Computed properties of NbW2MoB4 (Amm2)

The starting structure is a calculated one, made by putting other elements into a structure from the Materials Project or the Crystallography Open Database and relaxing it with the learned potential PET-OMat.

Our DFT code relaxed the cell in r2SCAN, with our DFT code's soft PAW datasets, plane waves to 500 eV, Gaussian smearing of 0.1 eV. A copy was also relaxed with PBEsol (our DFT code).

Computing times, on virtual CPUs of a shared AMD EPYC server
Method | k-points | One run
r2SCAN (our DFT code) | 6×12×12 | 2.2 min on 1 CPU
PBEsol (our DFT code) | 6×12×12 | 86 s on 1 CPU
MS-PBEl (VASP) | 6×12×12 | not given
r2SCAN+D3(BJ) (our DFT code) | 6×12×12 | 85 s on 1 CPU
HSE06 (our DFT code) | 5×10×10 | 1.9 min on 4 CPUs
One run is the wall time to compute the 8-atom cell from scratch, at fixed geometry with those k-points, plus any analysis of its bands, orbitals and charges, which differs between methods.

The resistivity is only the part that phonons cause in a perfect, ordered crystal, by the Boltzmann equation with harmonic phonons and no thermal expansion. In tests, half of 74 compounds measured 1.1 to 2 times r2SCAN's value, or 1.2 to 2.1 times PBEsol's, in part from their defects. A quarter measured more, carbides often several times as much, and a few about a third less than was computed. Spin-orbit coupling is left out, and can matter with W: in tests with Ta, W, Re, Ir and Pt, leaving it out put the resistivity 4 to 36% low. The mean over directions is the inverse of the mean conductivity, and is near a polycrystal's value.

Formation energy (eV/atom): r2SCAN gives −0.541, PBEsol gives −0.578
Volume per atom (Å³): r2SCAN gives 10.57, PBEsol gives 10.44
Resistivity from phonons at 300 K (mean over directions), in μΩ cm: r2SCAN gives 15.3, PBEsol gives 14.4
Bulk modulus (GPa): PBEsol gives 330

It has no band gap in r2SCAN, and the states at the Fermi level are mainly W d and Mo d. It has none in HSE06 either.

At 0 K, r2SCAN finds no imaginary vibration in a supercell of 256 atoms.

The crystal is orthorhombic (Amm2). Its primitive cell in JSON:
{"lattice_angstrom": [[6.2025, 0.0, 0.0], [0.0, 1.5948, 4.2728], [0.0, -1.5948, 4.2728]], "species": ["B", "B", "B", "B", "Nb", "Mo", "W", "W"], "fractional": [[0.0, 0.7075, 0.7075], [0.5, 0.7072, 0.7072], [0.2519, 0.5877, 0.5877], [0.7481, 0.5877, 0.5877], [0.0, 0.0002, 0.0002], [0.5, 0.0012, 0.0012], [0.2538, 0.2905, 0.2905], [0.7462, 0.2905, 0.2905]]}